Crystal record: Ru2ClBr5 (Amm2)

The starting structure is that of RuBr3 (P6_3/mcm), with 1/6 of the Br replaced by Cl in one ordered arrangement.

Method
VASP relaxed the cell in PBE+D3(BJ), with PBE PAW potentials (Cl, Br, Ru_pv), a 450 eV cutoff, Gaussian smearing of 0.1 eV.

Computing times, on virtual CPUs of a shared server
Method | k-points | One run
PBE+D3(BJ) (VASP) | 6×7×7 | 4.6 min on 1 CPU
One run is the wall time to compute the 8-atom cell from scratch, at fixed geometry with those k-points, plus any analysis of its bands, orbitals and charges, which differs between methods.

The density of states is a broadened average over interpolated bands, and can be 20% or more from the value at the Fermi level itself. The formation energy's elemental references include the Br2 molecule. The k-mesh alone can make changes of about 3% in the density of states, so its trend here is hardly resolved.

Structure
The crystal is orthorhombic (Amm2). Its primitive cell in fractional coordinates:
a, b, c = 5.794, 6.382, 6.382 Å; α, β, γ = 120.63°, 90°, 90°
Cl 0 0.6996 0.6996
Br 0.5 0.9914 0.6764
Br 0.5 0.3161 0.3161
Br 0 0.0016 0.3196
Br 0 0.3196 0.0016
Br 0.5 0.6764 0.9914
Ru 0.7519 0.9977 0.9977
Ru 0.2481 0.9977 0.9977

Properties
Property | PBE+D3(BJ)
Formation energy (eV/atom) | −0.530
Volume per atom (Å³) | 25.39
Density of states at E_F (states/eV per atom) | 0.73

It has no band gap in PBE+D3(BJ), and the states at the Fermi level are mainly Ru d and Br p.